Computed properties of Cs2HAuCl6 (I4/mmm)

Cs2HAuCl6 was derived from Cs2HAuI6 (I4/mmm) by replacing I by Cl.

Method
VASP relaxed the cell in HSE06, with PBE PAW potentials (H, Cl, Cs_sv, Au), a 520 eV cutoff, Gaussian smearing of 0.02 eV, 25% exact exchange screened at 0.2 1/Å, and energies, forces and stresses corrected to twice the k-points along each axis by r2SCAN's change. That geometry also served for MS-PBEl (VASP). A copy was also relaxed with r2SCAN (VASP) and the machine-learned potential PET-OMat-S.

Computing times, on virtual CPUs of a shared Intel Xeon server
Method | k-points | One run
HSE06 (VASP) | 2×2×2 | 6.6 min on 1 CPU
r2SCAN (VASP) | 4×4×4 | 2.7 min on 2 CPUs
MS-PBEl (VASP) | 4×4×4 | 3.4 min on 1 CPU
HSE12 (VASP) | 2×2×2 | 91 s on 4 CPUs
PET-OMat-S | n/a | under 1 s on 1 CPU
One run is the wall time to compute the 10-atom cell from scratch, at fixed geometry with those k-points, plus any analysis of its bands, orbitals and charges, which differs between methods. Semilocal runs correct the energies, forces and stresses of HSE06 (VASP) and HSE12 (VASP) for a coarse k-mesh, and a single run's time leaves them out.

MS-PBEl is a meta-GGA “made simple”, meant for molecules on metals. MS-PBEl typically makes a semiconductor's gap 0.7 eV too narrow. The HSE06 k-mesh is coarse, which can put its gap about 0.05 eV off.

Properties
Property | Method and value
Band gap (eV) | HSE06 gives 2.92, r2SCAN gives 1.93, MS-PBEl gives 2.11
Formation energy (eV/atom) | HSE06 gives −1.144, r2SCAN gives −1.287, PET-OMat-S gives −1.274
Volume per atom (Å³) | HSE06 gives 30.50, r2SCAN gives 28.86, PET-OMat-S gives 31.41
Harmonic-mean electron mass (m_e) | HSE06 gives 1.759, r2SCAN gives 1.610

In HSE06 the gap is nearly direct; the valence edge is mainly Cl p; the conduction edge is mainly Cl p and Au d.

Stability
At 0 K, PET-OMat-S finds almost no stiffness against one strain.

Structure
data_Cs2HAuCl6
_symmetry_space_group_name_H-M 'I4/mmm'
_symmetry_Int_Tables_number 139
_cell_length_a 7.781
_cell_length_b 7.781
_cell_length_c 10.074
_cell_angle_alpha 90
_cell_angle_beta 90
_cell_angle_gamma 90
loop_
_atom_site_label
_atom_site_fract_x
_atom_site_fract_y
_atom_site_fract_z
H1 0 0 0.5
Cl1 0 0 0.3454
Cl2 0.2078 0.2078 0
Cs1 0 0.5 0.25
Au1 0 0 0

Au has 4 Cl at 2.29 Å.